Relaxed structures from a DFT study of interstitial Si in MoS2 (R3m)

They can include metastable forms and reference structures, such as a clean host or a free molecule. Learned potentials proposed many of the starting structures, and made any amorphous part.

A periodic cell (Mo16S32Si, charge +4), relaxed in HSE06:
49
Lattice="6.3508 -3.6667 -6.1949 0 7.3333 -6.1949 6.3508 3.6667 6.1949" pbc="T T T"
S 6.373 -1.785 -7.744
S 4.762 0.925 -7.745
S 7.927 0.924 -7.747
S 9.496 3.624 -7.741
S 3.179 3.663 -7.747
S 6.345 3.663 -7.747
S 1.637 6.413 -7.743
S 4.761 6.4 -7.749
S 7.886 6.413 -7.743
S 11.112 6.419 -7.668
Mo 7.929 -0.877 -6.185
Mo 3.183 1.835 -6.2
Mo 6.342 1.836 -6.199
Mo 9.484 1.82 -6.183
Mo 4.762 4.572 -6.201
Mo 7.933 4.58 -6.205
Mo 3.208 7.302 -6.185
Mo 6.317 7.301 -6.185
S 6.341 -1.824 -4.667
S 4.762 0.916 -4.663
S 3.176 3.665 -4.662
S 6.348 3.665 -4.662
S 9.513 3.674 -4.667
S 1.587 6.404 -4.666
S 7.938 6.404 -4.666
S 11.112 6.42 -4.739
S 7.897 0.938 -4.647
S 4.762 6.365 -4.647
S 7.948 4.591 -1.553
S 3.174 1.832 -1.524
S 6.35 1.831 -1.524
S 9.502 1.882 -1.549
S 4.761 4.585 -1.521
S 6.378 7.291 -1.546
Mo 0.06 0.035 -0.027
Mo 9.464 0.035 -0.028
Mo 4.763 2.749 -0.038
Mo 7.947 2.79 0.009
Mo 11.113 2.753 -0.012
Mo 6.391 5.486 0.011
Mo 4.762 8.183 -0.028
Mo 7.943 8.247 -0.01
S 9.534 1.842 1.527
S 7.978 4.605 1.547
S 6.362 7.341 1.528
S 3.106 1.79 1.596
S 6.421 1.789 1.596
S 4.763 4.667 1.6
Si 4.763 2.75 2.565

A periodic cell (Mo16S32Si, charge +3, net moment 1 μB), relaxed in HSE06:
49
Lattice="6.3508 -3.6667 -6.1949 0 7.3333 -6.1949 6.3508 3.6667 6.1949" pbc="T T T"
Si 7.942 4.587 -9.183
S 6.335 3.655 -7.759
S 6.349 -1.832 -7.72
S 1.589 6.409 -7.722
Mo 3.182 1.834 -6.198
Mo 6.364 1.808 -6.214
Mo 4.751 4.604 -6.216
Mo 7.941 4.583 -6.186
Mo 0.001 7.328 -6.194
Mo 3.178 7.329 -6.195
S 4.768 0.926 -4.663
S 7.94 0.93 -4.66
S 3.189 3.664 -4.664
S 6.346 3.663 -4.684
S 9.535 3.663 -4.683
S 4.776 6.408 -4.66
S 7.94 6.424 -4.682
S 11.106 6.408 -4.659
S 6.377 -1.848 -4.641
S 1.59 6.434 -4.643
S 4.734 -0.899 -1.556
S 7.94 -0.891 -1.563
S 1.589 4.549 -1.553
S 3.193 7.321 -1.564
S 3.18 1.835 -1.526
S 6.344 1.853 -1.541
S 9.537 1.853 -1.54
S 4.774 4.567 -1.542
S 7.94 4.584 -1.541
S 11.106 4.566 -1.542
S 6.369 7.333 -1.544
S 9.51 7.332 -1.545
Mo 6.326 0 -0.019
Mo 9.556 0 -0.018
Mo 1.59 2.749 0.002
Mo 7.941 2.744 -0.002
Mo 4.781 2.757 0.006
Mo 11.101 2.756 0.007
Mo 3.167 5.475 -0.019
Mo 6.349 5.501 -0.003
Mo 7.94 8.228 0.003
Mo 4.779 8.271 -0.02
S 6.36 1.823 1.533
S 9.521 1.823 1.533
S 4.762 4.593 1.532
S 7.941 4.584 1.533
S 6.342 7.331 1.532
S 3.154 1.819 1.554
S 4.794 2.767 4.64

A periodic cell (Mo16S32Si, charge +2), relaxed in DD-RSH-CAM:
49
Lattice="6.3508 -3.6667 -6.1949 0 7.3333 -6.1949 6.3508 3.6667 6.1949" pbc="T T T"
Mo 6.354 3.671 -12.292
S 6.352 -1.802 -7.657
S 4.767 0.926 -7.677
S 7.941 0.926 -7.676
S 3.179 3.673 -7.676
S 6.354 3.675 -7.676
S 9.528 3.672 -7.675
S 1.613 6.414 -7.66
S 4.767 6.428 -7.678
S 7.939 6.427 -7.678
S 11.093 6.41 -7.658
Mo 3.197 1.845 -6.15
Mo 4.745 -0.908 -6.129
Mo 7.962 -0.909 -6.128
Mo 6.354 1.838 -6.14
Mo 9.511 1.845 -6.149
Mo 1.583 4.568 -6.133
Mo 4.762 4.594 -6.139
Mo 7.946 4.594 -6.138
Mo 11.127 4.567 -6.131
Mo 6.354 7.322 -6.148
Mo 3.197 7.359 -6.129
Mo 9.511 7.358 -6.129
S 6.353 -1.82 -4.593
S 4.772 0.928 -4.599
S 7.934 0.928 -4.598
S 3.185 3.671 -4.603
S 6.353 3.675 -4.607
S 9.522 3.671 -4.602
S 1.603 6.418 -4.595
S 4.772 6.419 -4.597
S 7.936 6.419 -4.597
S 11.105 6.417 -4.596
S 6.353 1.84 -1.475
S 3.198 1.853 -1.478
S 9.509 1.852 -1.479
S 4.768 4.591 -1.472
S 7.939 4.591 -1.472
S 6.354 7.318 -1.482
Mo 4.768 2.755 0.064
Mo 7.942 2.755 0.063
Mo 6.355 5.507 0.065
S 3.177 1.841 1.608
S 6.354 1.821 1.597
S 9.531 1.84 1.608
S 4.748 4.602 1.599
S 7.961 4.601 1.599
S 6.356 7.342 1.605
Si 6.348 3.683 3.254

A periodic cell (Mo16S32Si, charge +1, net moment 1 μB), relaxed in DD-RSH-CAM:
49
Lattice="6.3508 -3.6667 -6.1949 0 7.3333 -6.1949 6.3508 3.6667 6.1949" pbc="T T T"
Mo 6.351 3.664 -12.286
S 6.353 -1.817 -7.654
S 4.766 0.92 -7.679
S 7.941 0.921 -7.68
S 3.186 3.67 -7.693
S 6.353 3.675 -7.67
S 9.52 3.667 -7.692
S 1.609 6.409 -7.664
S 4.765 6.426 -7.677
S 7.941 6.425 -7.675
S 11.096 6.408 -7.665
Mo 9.508 1.848 -6.153
Mo 3.198 1.851 -6.155
Mo 4.744 -0.914 -6.128
Mo 7.964 -0.911 -6.129
Mo 6.355 1.832 -6.145
Mo 1.622 4.565 -6.119
Mo 4.752 4.591 -6.138
Mo 7.956 4.588 -6.138
Mo 11.084 4.568 -6.12
Mo 6.352 7.325 -6.149
Mo 3.191 7.353 -6.128
Mo 9.52 7.352 -6.128
S 6.354 -1.819 -4.591
S 4.77 0.928 -4.6
S 7.936 0.928 -4.599
S 3.195 3.663 -4.583
S 6.353 3.672 -4.611
S 9.512 3.661 -4.583
S 1.605 6.415 -4.585
S 4.771 6.42 -4.597
S 7.936 6.42 -4.599
S 11.101 6.415 -4.582
S 3.192 1.847 -1.484
S 6.353 1.843 -1.475
S 9.515 1.847 -1.484
S 4.764 4.597 -1.48
S 7.944 4.596 -1.483
S 6.352 7.339 -1.458
Mo 4.764 2.762 0.058
Mo 7.946 2.764 0.057
Mo 6.358 5.508 0.055
S 3.179 1.843 1.608
S 6.354 1.834 1.592
S 9.528 1.841 1.608
S 4.754 4.608 1.593
S 7.958 4.609 1.592
S 6.352 7.345 1.598
Si 6.354 3.7 3.266

A periodic cell (Mo16S32Si), relaxed in DD-RSH-CAM:
49
Lattice="6.3508 -3.6667 -6.1949 0 7.3333 -6.1949 6.3508 3.6667 6.1949" pbc="T T T"
Mo 6.353 3.681 -12.337
Si 6.352 2.153 -8.822
S 6.348 4.189 -8.072
S 6.352 -1.834 -7.691
S 4.728 0.913 -7.691
S 3.151 3.685 -7.709
S 9.551 3.684 -7.71
S 1.582 6.439 -7.689
S 11.122 6.439 -7.689
Mo 4.756 -0.926 -6.152
Mo 7.949 -0.927 -6.151
Mo 3.155 1.859 -6.161
Mo 9.547 1.858 -6.162
Mo 1.59 4.605 -6.157
Mo 4.769 4.626 -6.229
Mo 7.933 4.625 -6.23
Mo 11.113 4.605 -6.158
Mo 6.352 1.745 -6.077
S 6.352 3.662 -4.721
S 9.495 3.694 -4.651
S 6.352 -1.803 -4.642
S 4.718 0.902 -4.606
S 7.986 0.902 -4.605
S 3.207 3.694 -4.649
S 1.608 6.433 -4.616
S 4.779 6.417 -4.648
S 7.925 6.416 -4.649
S 11.098 6.432 -4.617
S 4.752 -0.837 -1.527
S 7.952 -0.837 -1.527
S 3.189 1.859 -1.499
S 6.352 1.87 -1.505
S 9.515 1.858 -1.498
S 1.622 4.578 -1.495
S 4.775 4.601 -1.502
S 7.927 4.601 -1.501
S 6.351 7.357 -1.499
Mo 3.189 0.029 0.022
Mo 6.353 0.036 0.021
Mo 9.516 0.029 0.022
Mo 4.77 2.777 0.042
Mo 7.934 2.777 0.042
Mo 6.351 5.514 0.029
S 3.192 1.842 1.582
S 9.513 1.842 1.581
S 6.352 1.853 1.574
S 4.773 4.61 1.576
S 7.93 4.61 1.577
S 6.351 7.351 1.573

A periodic cell (Mo16S32Si, charge +4), relaxed in DD-RSH-CAM:
49
Lattice="6.3508 -3.6667 -6.1949 0 7.3333 -6.1949 6.3508 3.6667 6.1949" pbc="T T T"
S 6.373 -1.784 -7.743
S 4.762 0.926 -7.746
S 7.926 0.925 -7.747
S 9.495 3.623 -7.74
S 3.179 3.663 -7.748
S 6.344 3.662 -7.747
S 1.638 6.413 -7.743
S 4.761 6.4 -7.749
S 7.884 6.413 -7.743
S 11.111 6.419 -7.662
Mo 7.93 -0.876 -6.185
Mo 3.183 1.836 -6.199
Mo 6.341 1.836 -6.199
Mo 9.483 1.818 -6.183
Mo 4.762 4.571 -6.201
Mo 7.932 4.579 -6.205
Mo 3.209 7.301 -6.184
Mo 6.315 7.301 -6.184
S 6.341 -1.823 -4.668
S 4.762 0.916 -4.663
S 3.176 3.665 -4.662
S 6.348 3.665 -4.662
S 9.512 3.674 -4.667
S 1.587 6.404 -4.666
S 7.938 6.403 -4.667
S 11.112 6.42 -4.742
S 7.896 0.939 -4.647
S 4.762 6.364 -4.647
S 7.948 4.592 -1.553
S 3.175 1.832 -1.523
S 6.349 1.831 -1.523
S 9.501 1.884 -1.549
S 4.761 4.585 -1.52
S 6.379 7.29 -1.546
Mo 0.061 0.036 -0.027
Mo 9.463 0.036 -0.028
Mo 4.763 2.749 -0.038
Mo 7.946 2.791 0.009
Mo 11.113 2.753 -0.012
Mo 6.392 5.485 0.011
Mo 4.762 8.181 -0.029
Mo 7.943 8.246 -0.01
S 9.534 1.843 1.527
S 7.979 4.605 1.547
S 6.363 7.341 1.527
S 3.104 1.789 1.594
S 6.423 1.788 1.594
S 4.763 4.669 1.598
Si 4.763 2.75 2.566

A periodic cell (Mo16S32Si, charge +3, net moment 1 μB), relaxed in DD-RSH-CAM:
49
Lattice="6.3508 -3.6667 -6.1949 0 7.3333 -6.1949 6.3508 3.6667 6.1949" pbc="T T T"
Si 7.941 4.587 -9.183
S 6.333 3.653 -7.757
S 6.349 -1.833 -7.72
S 1.589 6.41 -7.723
Mo 3.182 1.834 -6.198
Mo 6.365 1.807 -6.213
Mo 4.75 4.605 -6.215
Mo 7.94 4.583 -6.186
Mo 0.002 7.328 -6.194
Mo 3.177 7.329 -6.194
S 4.767 0.926 -4.663
S 7.94 0.931 -4.659
S 3.188 3.665 -4.664
S 6.345 3.664 -4.685
S 9.535 3.664 -4.684
S 4.775 6.408 -4.659
S 7.94 6.425 -4.683
S 11.106 6.408 -4.658
S 6.376 -1.847 -4.643
S 1.59 6.432 -4.645
S 4.734 -0.899 -1.556
S 7.94 -0.888 -1.561
S 1.589 4.548 -1.552
S 3.195 7.32 -1.561
S 3.18 1.834 -1.525
S 6.344 1.853 -1.541
S 9.537 1.853 -1.54
S 4.774 4.567 -1.542
S 7.94 4.585 -1.541
S 11.106 4.567 -1.542
S 6.369 7.333 -1.545
S 9.511 7.333 -1.546
Mo 6.324 0 -0.019
Mo 9.558 0 -0.018
Mo 1.59 2.748 0.003
Mo 7.941 2.744 -0.002
Mo 4.782 2.757 0.005
Mo 11.1 2.756 0.006
Mo 3.166 5.474 -0.018
Mo 6.349 5.501 -0.003
Mo 7.94 8.227 0.001
Mo 4.78 8.271 -0.019
S 6.36 1.823 1.532
S 9.521 1.823 1.533
S 4.763 4.592 1.532
S 7.94 4.584 1.532
S 6.343 7.331 1.532
S 3.154 1.82 1.553
S 4.795 2.767 4.64

A periodic cell (Mo16S32Si, charge +1, net moment 1 μB), relaxed in HSE06:
49
Lattice="6.3508 -3.6667 -6.1949 0 7.3333 -6.1949 6.3508 3.6667 6.1949" pbc="T T T"
Mo 6.351 3.681 -12.329
Si 6.347 1.871 -9.114
S 4.74 0.911 -7.672
S 7.956 0.911 -7.669
S 3.156 3.682 -7.679
S 6.347 3.683 -7.654
S 9.537 3.682 -7.679
S 1.584 6.432 -7.675
S 4.761 6.42 -7.678
S 7.933 6.418 -7.68
S 11.112 6.433 -7.672
S 6.347 -1.821 -7.643
Mo 3.192 7.35 -6.153
Mo 9.501 7.346 -6.153
Mo 6.348 1.83 -6.093
Mo 3.163 1.856 -6.131
Mo 9.535 1.855 -6.131
Mo 1.584 4.596 -6.137
Mo 4.74 4.587 -6.129
Mo 7.956 4.586 -6.129
Mo 11.113 4.595 -6.137
Mo 6.349 7.331 -6.143
S 6.349 -1.814 -4.599
S 4.745 0.916 -4.585
S 7.952 0.917 -4.586
S 3.17 3.675 -4.59
S 6.348 3.68 -4.592
S 9.526 3.675 -4.589
S 1.599 6.441 -4.601
S 4.765 6.426 -4.601
S 7.93 6.424 -4.599
S 11.097 6.441 -4.604
S 3.187 1.833 -1.499
S 6.347 1.839 -1.477
S 9.509 1.831 -1.499
S 4.761 4.591 -1.482
S 7.934 4.59 -1.481
S 6.348 7.343 -1.478
Mo 6.348 5.494 0.045
Mo 1.635 2.737 0.076
Mo 11.061 2.733 0.078
Mo 4.751 2.753 0.057
Mo 7.947 2.752 0.057
S 3.197 1.826 1.614
S 6.348 1.836 1.587
S 9.499 1.823 1.614
S 4.767 4.587 1.595
S 7.93 4.587 1.593
S 6.349 7.334 1.594

A periodic cell (Mo16S32Si, charge +1, net moment 1 μB), relaxed in DD-RSH-CAM:
49
Lattice="6.3508 -3.6667 -6.1949 0 7.3333 -6.1949 6.3508 3.6667 6.1949" pbc="T T T"
Mo 6.345 3.675 -12.334
Si 6.348 1.867 -9.123
S 6.348 -1.828 -7.653
S 4.74 0.909 -7.664
S 7.955 0.908 -7.665
S 3.158 3.681 -7.679
S 6.348 3.684 -7.654
S 9.537 3.68 -7.679
S 1.586 6.43 -7.675
S 4.76 6.421 -7.68
S 7.935 6.42 -7.679
S 11.107 6.43 -7.677
Mo 3.194 7.348 -6.153
Mo 9.504 7.351 -6.155
Mo 4.729 -0.935 -6.119
Mo 7.969 -0.932 -6.12
Mo 6.352 1.83 -6.092
Mo 3.16 1.853 -6.128
Mo 9.533 1.852 -6.128
Mo 1.588 4.596 -6.137
Mo 4.738 4.589 -6.129
Mo 7.959 4.586 -6.128
Mo 11.107 4.597 -6.137
Mo 6.347 7.332 -6.144
S 6.349 -1.822 -4.597
S 4.746 0.915 -4.585
S 7.951 0.915 -4.582
S 3.172 3.676 -4.587
S 6.347 3.681 -4.591
S 9.525 3.675 -4.587
S 1.597 6.441 -4.601
S 4.766 6.428 -4.599
S 7.932 6.428 -4.6
S 11.094 6.442 -4.603
S 3.18 1.833 -1.497
S 6.348 1.842 -1.475
S 9.515 1.836 -1.498
S 4.76 4.592 -1.481
S 7.935 4.593 -1.483
S 6.347 7.343 -1.475
Mo 6.351 5.492 0.046
Mo 4.746 2.755 0.057
Mo 7.951 2.757 0.057
S 3.189 1.828 1.612
S 6.349 1.839 1.584
S 9.506 1.829 1.612
S 4.766 4.587 1.596
S 7.93 4.587 1.597
S 6.348 7.334 1.592
